Relaxed structures: SnSe2

One point defect at a time was put into a sheet of SnSe2: Se vacancy; Sn vacancy. The perfect cell has 36 atoms. Its lattice was held, and the atoms relaxed.

A neutral Se vacancy in a sheet of SnSe2, 36-atom cell, spin-polarized, relaxed in PBE (VASP):
35
Lattice="11.6067 6.7011 0 -11.6067 6.7011 0 0 0 16.1836" pbc="T T F"
Se -3.869 8.935 6.423
Se 3.869 8.935 6.423
Se -3.813 2.269 6.487
Se 3.813 2.269 6.487
Se -1.938 5.518 6.487
Se 1.938 5.518 6.487
Se -5.828 5.599 6.453
Se 5.828 5.599 6.453
Se 0 8.906 6.453
Se -1.876 12.316 6.487
Se 1.876 12.316 6.487
Sn -7.757 6.712 8.054
Sn -3.911 6.737 8.058
Sn 0 6.678 8.054
Sn 3.911 6.737 8.058
Sn 7.757 6.712 8.054
Sn -1.944 9.997 8.058
Sn 1.944 9.997 8.058
Sn -5.751 10.07 8.058
Sn 5.751 10.07 8.058
Sn -2.165 3.484 8.286
Sn 2.165 3.484 8.286
Sn 0 13.136 8.286
Se -1.885 1.145 9.661
Se 1.885 1.145 9.661
Se 0 4.411 9.661
Se -5.834 7.85 9.663
Se -1.947 7.776 9.663
Se 1.947 7.776 9.663
Se 5.834 7.85 9.663
Se -3.826 11.179 9.663
Se 3.826 11.179 9.663
Se -4.014 4.551 9.785
Se 4.014 4.551 9.785
Se 0 11.001 9.785

A neutral Sn vacancy in a sheet of SnSe2, 36-atom cell, relaxed in PBE (VASP):
35
Lattice="11.6067 6.7011 0 -11.6067 6.7011 0 0 0 16.1836" pbc="T T F"
Se -2.326 11.965 5.949
Se -3.905 2.374 6.389
Se 5.613 5.615 6.385
Se -3.937 8.861 6.442
Se -1.942 5.505 6.523
Se 0.085 8.87 6.482
Se -5.976 5.628 6.615
Se -9.898 6.147 6.586
Se 3.67 9.033 6.58
Se 3.846 2.338 6.679
Se 1.848 5.414 6.697
Se 0.198 1.183 6.861
Sn 7.783 6.642 7.604
Sn -1.917 10.142 7.842
Sn 5.843 3.406 8.111
Sn 3.877 6.716 8.139
Sn -3.92 6.764 8.118
Sn 5.688 10.081 8.091
Sn -2.137 3.454 8.203
Sn -0.034 6.682 8.159
Sn -7.822 6.84 8.357
Sn 1.794 9.957 8.357
Sn 2.081 3.35 8.542
Se -1.246 0.92 8.83
Se 7.808 4.635 9.499
Se 5.988 7.84 9.534
Se -0.144 11.332 9.463
Se -1.939 7.912 9.615
Se -0.106 4.436 9.776
Se -3.959 4.476 9.769
Se 1.942 7.756 9.823
Se -5.712 7.889 9.785
Se 3.781 11.181 9.77
Se 4.019 4.622 9.858
Se 2.187 1.275 10.117
